Relaxed structures: TiSnPt2Se8

In TiSnPt2Se8, one Pt atom in 4 was replaced by Nb or Sb. All runs used one cell of 24 atoms, in which the atoms and the lattice relaxed.

TiSnPt2Se8 (P-1), relaxed in r2SCAN+rVV10:
{"group": "P-1", "cell": {"a": 3.707, "b": 6.522, "c": 11.826, "alpha": 105.9, "beta": 98.99, "gamma": 90.02}, "sites": [["Pt", "2i", 0.2497, 0.2491, 0.4995], ["Se", "2i", 0.0669, 0.7191, 0.1336], ["Se", "2i", 0.1927, 0.5256, 0.3854], ["Se", "2i", 0.3078, 0.9767, 0.6155], ["Se", "2i", 0.4315, 0.748, 0.8627], ["Sn", "1a", 0, 0, 0], ["Ti", "1e", 0.5, 0.5, 0]]}

TiSnPt2Se8 (P-1), relaxed in rVV10:
{"group": "P-1", "cell": {"a": 3.798, "b": 6.691, "c": 11.652, "alpha": 106.42, "beta": 99.37, "gamma": 90.01}, "sites": [["Pt", "2i", 0.2495, 0.2484, 0.4992], ["Se", "2i", 0.0687, 0.7171, 0.1371], ["Se", "2i", 0.191, 0.5246, 0.3819], ["Se", "2i", 0.31, 0.9787, 0.6198], ["Se", "2i", 0.4288, 0.7385, 0.8576], ["Sn", "1a", 0, 0, 0], ["Ti", "1e", 0.5, 0.5, 0]]}

Nb substituting for Pt in TiSnPt2Se8 (P-1), 1 in 4, relaxed in r2SCAN+rVV10:
24
Lattice="0.0589 7.3005 -0.0145 1.7159 3.6767 -6.2464 -12.183 -1.9149 -0.0773" pbc="T T T"
Sn -10.439 5.454 -6.313
Se -5.784 3.55 -6.189
Sn 1.678 3.713 -6.23
Se -5.942 7.216 -6.157
Se -9.241 3.6 -4.762
Pt -4.804 5.38 -4.804
Se -9.257 7.272 -4.76
Pt -4.726 9.021 -4.804
Se -0.319 7.343 -4.484
Se -0.325 3.749 -4.433
Se -3.809 3.558 -3.376
Se -3.762 7.183 -3.395
Ti 0.877 9.096 -3.16
Ti -11.226 3.53 -3.148
Se -6.728 5.428 -3.139
Se -6.582 1.733 -3.017
Se -10.074 1.759 -1.815
Se -10.086 5.446 -1.828
Pt -5.579 7.151 -1.651
Se -1.151 5.512 -1.571
Se -1.197 1.882 -1.549
Nb -5.664 3.924 -1.406
Se -4.647 1.71 -0.257
Se -4.336 5.513 -0.072

Nb substituting for Pt in TiSnPt2Se8 (P-1), 1 in 4, relaxed in rVV10:
24
Lattice="0.0545 7.457 -0.0145 1.7502 3.7539 -6.3999 -11.9739 -1.9501 0.048" pbc="T T T"
Sn 1.659 3.794 -6.387
Se -5.662 3.629 -6.276
Sn -10.175 5.582 -6.34
Se -5.844 7.376 -6.252
Pt -4.656 5.496 -4.869
Pt -4.598 9.217 -4.858
Se -8.985 3.667 -4.721
Se -9.021 7.454 -4.71
Se -0.321 7.492 -4.583
Se -0.336 3.846 -4.495
Se -3.674 3.641 -3.383
Se -3.611 7.34 -3.419
Ti 0.864 9.273 -3.261
Ti -10.966 3.607 -3.077
Se -6.609 5.525 -3.147
Se -6.48 1.786 -3.009
Se -9.811 1.798 -1.762
Se -9.873 5.584 -1.761
Se -1.165 5.616 -1.657
Se -1.222 1.941 -1.634
Pt -5.461 7.3 -1.626
Nb -5.581 4.012 -1.348
Se -4.5 1.757 -0.214
Se -4.197 5.609 -0.02

Sb substituting for Pt in TiSnPt2Se8 (P-1), 1 in 4, relaxed in r2SCAN+rVV10:
24
Lattice="0 7.4434 0.0001 1.7262 3.7217 -6.3082 -11.8719 -1.8609 0.0774" pbc="T T T"
Sn 1.69 7.439 -6.302
Se -5.624 3.722 -6.109
Se -5.729 7.442 -6.004
Se -8.981 3.727 -4.652
Pt -4.638 5.582 -4.702
Se -9.008 7.438 -4.657
Pt -4.639 9.303 -4.701
Se -0.289 3.723 -4.504
Se -0.335 7.442 -4.499
Se -3.545 3.721 -3.405
Se -3.657 7.443 -3.29
Ti -11.002 0.005 -3.058
Ti 0.862 5.579 -3.149
Se -6.532 1.745 -3.032
Se -6.531 5.698 -3.033
Se -9.839 1.861 -1.692
Se -9.815 5.584 -1.712
Se -1.183 1.856 -1.579
Se -1.174 5.588 -1.582
Sb -5.496 3.721 -1.541
Pt -5.497 7.443 -1.537
Se -4.462 1.75 -0.048
Se -4.462 5.693 -0.048
Sn -11.861 5.588 0.069

Sb substituting for Pt in TiSnPt2Se8 (P-1), 1 in 4, relaxed in rVV10:
24
Lattice="-0.0015 7.6292 0.0002 1.7677 3.814 -6.4839 -11.6637 -1.905 0.2158" pbc="T T T"
Sn 1.713 7.615 -6.478
Se -5.505 3.816 -6.212
Se -5.613 7.63 -6.097
Pt -4.507 5.722 -4.771
Pt -4.509 9.538 -4.77
Se -8.724 3.822 -4.61
Se -0.268 3.811 -4.592
Se -8.762 7.619 -4.614
Se -0.327 7.622 -4.584
Se -3.397 3.816 -3.451
Se -3.516 7.629 -3.325
Se -6.427 5.848 -3.051
Ti -10.762 0.031 -2.987
Se -6.429 1.782 -3.05
Ti -10.778 3.834 -3.02
Se -1.196 1.894 -1.661
Se -9.568 5.721 -1.651
Se -1.179 5.728 -1.662
Se -9.597 1.904 -1.625
Pt -5.382 0.001 -1.512
Sb -5.38 3.815 -1.516
Se -4.335 1.789 0.017
Se -4.336 5.843 0.017
Sn -11.649 5.727 0.207
